Pd3CuIn (C2/c)

This crystal was built from Pd3CuSn (C2/c) by replacing Sn by In.

We optimised the atoms and lattice with plane-wave r2SCAN in our DFT code, keeping the symmetry. For comparison we relaxed it with the hybrid HSE06 (our DFT code), PBEsol (our DFT code) and the machine-learned potential MACE-MPA-0.

Computing times, on virtual CPUs of a shared AMD EPYC server
Method | k-points | One run
r2SCAN (our DFT code) | 7×7×7 | 1.9 min on 1 CPU
PBEsol (our DFT code) | 7×7×7 | 72 s on 1 CPU
MVS (VASP) | 7×7×7 | not given
r2SCAN+rVV10 (our DFT code) | 7×7×7 | 88 s on 1 CPU
HSE06 (our DFT code) | 7×7×7 | 84 s on 12 CPUs
HSEsol (our DFT code) | 7×7×7 | 77 s on 12 CPUs
MACE-MPA-0 | n/a | under 1 s on 1 CPU
One run is the wall time to compute the 10-atom cell from scratch, at fixed geometry with those k-points, plus any analysis of its bands, orbitals and charges, which differs between methods.

HSE06 tends to make a metal's bands too wide and its moments too large, so a GGA is often nearer to measurement. The density of states is a broadened average over interpolated bands, and can be 20% or more from the value at the Fermi level itself.

Property | r2SCAN | HSE06 | PBEsol | MACE-MPA-0
Formation energy (eV/atom) | −0.374 | −0.506 | −0.342 | −0.346
Volume per atom (Å³) | 15.21 | 15.37 | 14.90 | 15.71
Bulk modulus (GPa) | n/a | n/a | n/a | 131
Density of states at E_F (states/eV per atom) | 0.35 | 0.26 | 0.40 | n/a
Highest phonon at Γ (cm⁻¹) | n/a | n/a | 225 | 197

It has no band gap in r2SCAN, and the states at the Fermi level are mainly Pd d and In p. It has none in HSE06 or HSEsol either.

At 0 K, PBEsol finds no imaginary vibration at the zone centre.

The crystal is monoclinic (C2/c). Its primitive cell in POSCAR format:
Pd3CuIn
1.0
2.3224 -7.2473 -0.032
2.3224 7.2473 -0.032
-1.0377 0 4.5332
Cu Pd In
2 6 2
Direct
0.1448 0.8552 0.25
0.8552 0.1448 0.75
0.9483 0.0517 0.25
0.0517 0.9483 0.75
0.7508 0.2492 0.25
0.2492 0.7508 0.75
0.5546 0.4454 0.25
0.4454 0.5546 0.75
0.3503 0.6497 0.25
0.6497 0.3503 0.75